Na8SeO3 (Pm-3m)

Na8SeO3 was modelled from Na2O (Fm-3m) by replacing 25% of the O by Se in an ordered pattern.

Structure relaxed by PBEsol in the program VASP. Also run on that structure: the hybrid HSE06@PBE (GPAW). Relaxed separately: the machine-learned potential PET-OMAD-S and LDA (Quantum ESPRESSO).

Computing times, on virtual CPUs of a shared Intel Xeon server
Method | k-points | One run
PBEsol (VASP) | 5×5×5 | not given
LDA (Quantum ESPRESSO) | 5×5×5 | 1.9 min on 1 CPU
HSE06@PBE (GPAW) | 3×3×3 | not given
PET-OMAD-S | n/a | under 1 s on 1 CPU
One run is the wall time to compute the 12-atom cell from scratch, at fixed geometry with those k-points, plus any analysis of its bands, orbitals and charges, which differs between methods.

A machine-learned potential finds that this structure, once disturbed, distorts and gains at least 37 meV per atom.

{"space_group": "Pm-3m (No. 221)", "abc_angstrom": [5.881, 5.881, 5.881], "angles": [90, 90, 90], "sites": [["Se", "1a", 0, 0, 0], ["O", "3c", 0, 0.5, 0.5], ["Na", "8g", 0.2654, 0.2654, 0.2654]]}

At 0 K, PBEsol finds it unstable, with imaginary vibration at the zone centre (down to 49i cm⁻¹).

Property | PBEsol | HSE06@PBE | PET-OMAD-S | LDA
Band gap (eV) | 1.56 | 2.88 | n/a | 1.66
Volume per atom (Å³) | 16.95 | n/a | 17.04 | 15.97
Mean static permittivity | 9.5 | n/a | n/a | n/a
Bulk modulus (GPa) | 38 | n/a | 37 | 45
Harmonic-mean electron mass (m_e) | 0.281 | n/a | n/a | 0.286
Mean electronic permittivity | 3.67 | n/a | n/a | n/a
Shear modulus (GPa) | 21 | n/a | 21 | 24
Debye temperature from elasticity (K) | 368 | n/a | 375 | 393

In PBEsol the gap is direct in this ordered cell; the valence edge is mainly O p and Se p; the conduction edge is mainly Na s.